Relaxed structures from a DFT study of F on O's site in MgAl2O4 (Fd-3m)

They can include metastable forms and reference structures, such as a clean host or a free molecule. Learned potentials proposed many of the starting structures, and made any amorphous part.

A periodic cell (Al24FMg12O47, charge +1), relaxed in DD-RSH-CAM:
84
Lattice="-8.0847 -4.0424 4.0424 -4.0424 4.0424 8.0847 -4.0424 8.0847 -4.0424" pbc="T T T"
Al -4.042 6.043 -2.022
Al -6.066 8.078 -2.017
O -5.946 6.162 -1.907
O -9.988 3.913 -0.112
O -4.143 6.165 -0.12
O -5.94 7.957 -0.109
Al -2.025 2.019 0.003
Al -8.081 4.031 0.005
Al -6.04 6.052 -0.011
O -3.92 1.899 0.126
O -6.177 4.154 0.126
O -7.968 5.948 0.143
Mg -11.199 4.964 0.927
Mg -7.066 1 1.015
Mg -7.076 9.081 1.007
O -3.92 0.106 1.917
O -10.227 1.89 1.899
O -2.124 1.899 1.916
O -7.97 4.173 1.918
O -6.131 5.947 1.913
Al -4.029 2.012 2.03
Al -6.035 4.024 2.023
Al -7.95 6.051 2.019
O -8.197 -0.119 2.134
O -5.947 2.129 2.14
O -12.238 3.913 2.139
O -4.143 3.915 2.141
F -10.058 6.105 2.07
O -8.246 7.917 2.113
Mg -5.045 -1.014 3.036
Mg -9.095 3.018 3.03
Mg -5.016 7.074 3.045
O -8.198 -1.908 3.928
O -9.992 -0.119 3.929
O -4.159 2.128 3.938
O -5.946 3.931 3.923
O -8.246 6.147 3.881
O -10.013 7.917 3.88
Al -8.088 -0.005 4.038
Al -6.063 2.035 4.03
Al -12.121 4.031 4.045
Al -4.032 4.037 4.048
Al -8.086 8.072 4.04
O -6.194 8.174 4.142
O -7.983 9.971 4.142
O -6.171 0.106 4.18
O -7.966 1.899 4.16
O -10.208 4.173 4.156
O -11.983 5.949 4.158
Al -10.107 6.05 4.176
Mg -7.077 5.045 5.05
Mg -11.111 1.001 5.06
Mg -11.119 9.081 5.05
O -12 4.153 5.949
O -7.984 8.174 5.932
O -7.946 0.106 5.955
O -6.175 1.939 5.95
O -3.919 4.155 5.958
O -10.213 5.947 5.996
Al -6.07 0.119 6.056
Al -8.096 2.034 6.063
Al -10.104 4.025 6.091
Al -12.137 6.052 6.086
Al -14.143 8.078 6.061
Al -6.062 8.069 6.064
O -9.986 2.129 6.179
O -8.203 3.931 6.18
O -14.033 6.162 6.18
O -5.952 6.17 6.174
O -12.235 7.956 6.186
Mg -9.09 -1.014 7.081
Mg -5.052 3.049 7.074
Mg -9.081 7.074 7.111
O -8.189 2.128 7.967
O -9.985 3.915 7.983
O -12.246 6.165 7.983
Al -10.096 2.012 8.097
Al -8.078 4.037 8.094
Al -14.148 6.043 8.083
O -10.209 0.106 8.206
O -12 1.899 8.206
O -6.168 4.155 8.206
O -10.21 1.899 10.003
Al -12.123 2.019 10.101

A periodic cell (Al24FMg12O47, charge -1), relaxed in DD-RSH-CAM:
84
Lattice="-8.0847 -4.0424 4.0424 -4.0424 4.0424 8.0847 -4.0424 8.0847 -4.0424" pbc="T T T"
Al -4.042 6.085 -2.035
Al -6.043 8.091 -2.017
O -5.944 6.186 -1.914
O -9.986 3.938 -0.126
O -4.152 6.174 -0.115
O -5.949 7.962 -0.102
Al -2.024 2.028 -0.015
Al -8.045 4.017 -0.005
Al -6.039 6.054 -0.012
O -3.913 1.906 0.12
O -6.109 4.169 0.061
O -7.945 5.921 0.116
Mg -7.069 1.041 1.042
Mg -11.092 5.19 1.038
Mg -7.069 9.091 1.02
O -3.911 0.109 1.93
O -10.233 1.923 1.893
O -2.12 1.913 1.908
O -7.78 4.054 1.85
O -6.143 5.944 1.9
Al -4.012 2.017 2.034
Al -5.985 4.032 1.985
Al -8.046 6.014 2.001
O -8.232 -0.097 2.103
O -5.883 2.147 2.111
O -12.252 3.939 2.141
O -4.108 3.939 2.139
O -8.173 7.942 2.135
F -9.76 4.954 2.337
Mg -9.141 3.16 2.982
Mg -5.073 -1.004 3.084
Mg -5.067 7.067 3.064
O -8.242 -1.883 3.884
O -10.023 -0.097 3.894
O -4.136 2.144 3.936
O -5.915 3.944 3.925
O -8.237 6.135 3.892
Al -8.121 0.061 4.006
O -6.236 0.224 4.042
Al -6.08 2.06 4.021
O -9.99 7.952 3.962
Al -8.11 8.088 4.017
O -8.008 1.998 4.116
Al -12.133 4.02 4.08
Al -4.017 4.041 4.052
Al -10.132 6.026 4.078
O -6.2 8.203 4.15
O -7.984 9.998 4.142
O -12.018 5.923 4.188
O -10.276 4.068 4.334
Mg -7.084 5.032 5.041
Mg -11.084 1.04 5.056
Mg -11.11 9.096 5.061
O -8.091 0.23 5.89
O -6.198 1.903 5.93
O -7.975 8.203 5.927
Al -6.143 -0.077 5.993
Al -8.107 2.063 6.044
O -12.064 4.168 6.014
O -3.928 4.159 5.952
O -10.229 5.947 5.983
Al -6.083 8.098 6.042
Al -10.141 4.037 6.135
Al -12.141 6.054 6.088
O -5.976 6.181 6.149
Al -14.144 8.091 6.083
O -10.017 2.153 6.238
O -8.202 3.946 6.208
O -14.043 6.185 6.183
O -12.23 7.963 6.179
Mg -9.042 -1.004 7.052
Mg -5.067 3.029 7.06
Mg -9.062 7.067 7.057
O -8.192 2.147 7.988
O -9.987 3.941 8.015
O -12.242 6.172 7.972
Al -10.093 2.019 8.112
Al -8.075 4.042 8.107
Al -14.162 6.086 8.084
O -10.196 0.11 8.215
O -12.006 1.906 8.213
O -6.174 4.159 8.198
O -10.218 1.914 10.005
Al -12.14 2.029 10.102

A periodic cell (Al24FMg12O47, net moment 1 μB), relaxed in DD-RSH-CAM:
84
Lattice="-8.0847 -4.0424 4.0424 -4.0424 4.0424 8.0847 -4.0424 8.0847 -4.0424" pbc="T T T"
Al -4.047 6.062 -2.035
Al -6.054 8.086 -2.019
O -5.948 6.171 -1.918
O -9.992 3.924 -0.111
O -4.151 6.17 -0.121
O -5.944 7.958 -0.109
Al -2.027 2.028 -0.008
Al -8.065 4.023 0.001
Al -6.044 6.052 -0.017
O -3.916 1.902 0.126
O -6.145 4.161 0.093
O -7.959 5.927 0.139
Mg -7.068 1.023 1.029
Mg -11.15 5.092 0.975
Mg -7.084 9.073 1.015
O -3.915 0.108 1.928
O -10.237 1.911 1.889
O -2.119 1.908 1.911
O -7.867 4.103 1.897
O -6.131 5.942 1.907
Al -4.017 2.015 2.034
Al -6.007 4.024 2
Al -7.975 6.005 2.035
O -8.224 -0.101 2.11
O -5.911 2.149 2.112
O -12.237 3.924 2.134
O -4.121 3.929 2.138
O -8.245 7.888 2.107
F -9.803 5.472 2.324
Mg -9.122 3.082 3.004
Mg -5.064 -1.007 3.071
Mg -5.039 7.068 3.059
O -8.234 -1.889 3.892
O -10.016 -0.101 3.902
O -4.146 2.138 3.937
O -5.924 3.942 3.921
O -8.19 6.155 3.936
O -10.019 7.888 3.881
Al -8.113 0.041 4.013
Al -6.077 2.065 4.008
Al -4.018 4.038 4.048
Al -8.1 8.064 4.026
O -6.215 0.212 4.076
O -7.994 1.971 4.132
Al -12.125 4.024 4.061
O -6.199 8.194 4.137
O -7.996 9.97 4.13
O -11.987 5.927 4.167
Al -10.091 6.004 4.151
O -10.229 4.102 4.259
Mg -11.111 9.073 5.042
Mg -11.097 1.024 5.058
Mg -7.064 5.029 5.062
O -8.05 0.212 5.911
O -6.19 1.937 5.936
O -7.989 8.193 5.927
Al -6.131 0.078 5.995
Al -8.118 2.065 6.049
O -12.033 4.161 5.981
O -3.923 4.158 5.953
O -10.219 5.943 5.995
Al -6.08 8.083 6.046
Al -10.127 4.024 6.119
Al -12.143 6.052 6.082
Al -14.145 8.086 6.072
O -10.014 2.148 6.216
O -8.205 3.942 6.202
O -14.044 6.171 6.178
O -5.966 6.18 6.16
O -12.235 7.958 6.182
Mg -9.055 -1.007 7.062
Mg -5.058 3.047 7.068
Mg -9.068 7.069 7.088
O -8.19 2.138 7.98
O -9.988 3.928 8.005
O -12.247 6.17 7.975
Al -10.092 2.015 8.109
Al -8.078 4.038 8.108
Al -14.161 6.062 8.079
O -10.198 0.108 8.211
O -12 1.902 8.21
O -6.173 4.158 8.203
O -10.215 1.908 10.007
Al -12.134 2.028 10.099
